Relaxed structures: YAgIn5

In YAgIn5, one Ag atom in 4 was replaced by Cu or Cd. All runs used one cell of 28 atoms, in which the atoms and the lattice relaxed.

Cu substituting for Ag in YAgIn5 (P4/mmm), 1 in 4, relaxed in r2SCAN:
{"group": "I4/mmm", "cell": {"a": 9.553, "c": 14.86}, "sites": [["Ag", "2b", 0, 0, 0.5], ["Ag", "4c", 0, 0.5, 0], ["Cu", "2a", 0, 0, 0], ["In", "8f", 0.25, 0.25, 0.25], ["In", "16n", 0, 0.243, 0.1019], ["In", "16n", 0, 0.2509, 0.3955], ["Y", "4d", 0, 0.5, 0.25], ["Y", "4e", 0, 0, 0.2515]]}

Cu substituting for Ag in YAgIn5 (P4/mmm), 1 in 4, relaxed in PBEsol:
{"group": "I4/mmm", "cell": {"a": 9.428, "c": 14.809}, "sites": [["Ag", "2b", 0, 0, 0.5], ["Ag", "4c", 0, 0.5, 0], ["Cu", "2a", 0, 0, 0], ["In", "8f", 0.25, 0.25, 0.25], ["In", "16n", 0, 0.2434, 0.102], ["In", "16n", 0, 0.2509, 0.3953], ["Y", "4d", 0, 0.5, 0.25], ["Y", "4e", 0, 0, 0.2513]]}

Cu substituting for Ag in YAgIn5 (P4/mmm), 1 in 4, relaxed in HSE06:
{"group": "I4/mmm", "cell": {"a": 9.59, "c": 14.877}, "sites": [["Ag", "2b", 0, 0, 0.5], ["Ag", "4c", 0, 0.5, 0], ["Cu", "2a", 0, 0, 0], ["In", "8f", 0.25, 0.25, 0.25], ["In", "16n", 0, 0.2435, 0.1022], ["In", "16n", 0, 0.2509, 0.3951], ["Y", "4d", 0, 0.5, 0.25], ["Y", "4e", 0, 0, 0.2512]]}

Cd substituting for Ag in YAgIn5 (P4/mmm), 1 in 4, relaxed in r2SCAN:
{"group": "I4/mmm", "cell": {"a": 9.729, "c": 14.756}, "sites": [["Ag", "2b", 0, 0, 0.5], ["Ag", "4c", 0, 0.5, 0], ["Cd", "2a", 0, 0, 0], ["In", "8f", 0.25, 0.25, 0.25], ["In", "16n", 0, 0.2492, 0.395], ["In", "16n", 0, 0.255, 0.1061], ["Y", "4d", 0, 0.5, 0.25], ["Y", "4e", 0, 0, 0.2478]]}

Cd substituting for Ag in YAgIn5 (P4/mmm), 1 in 4, relaxed in PBEsol:
{"group": "I4/mmm", "cell": {"a": 9.527, "c": 14.899}, "sites": [["Ag", "2b", 0, 0, 0.5], ["Ag", "4c", 0, 0.5, 0], ["Cd", "2a", 0, 0, 0], ["In", "8f", 0.25, 0.25, 0.25], ["In", "16n", 0, 0.2492, 0.3953], ["In", "16n", 0, 0.2547, 0.106], ["Y", "4d", 0, 0.5, 0.25], ["Y", "4e", 0, 0, 0.2485]]}

Cd substituting for Ag in YAgIn5 (P4/mmm), 1 in 4, relaxed in HSE06:
{"group": "I4/mmm", "cell": {"a": 9.765, "c": 14.77}, "sites": [["Ag", "2b", 0, 0, 0.5], ["Ag", "4c", 0, 0.5, 0], ["Cd", "2a", 0, 0, 0], ["In", "8f", 0.25, 0.25, 0.25], ["In", "16n", 0, 0.2492, 0.3947], ["In", "16n", 0, 0.2547, 0.1064], ["Y", "4d", 0, 0.5, 0.25], ["Y", "4e", 0, 0, 0.248]]}
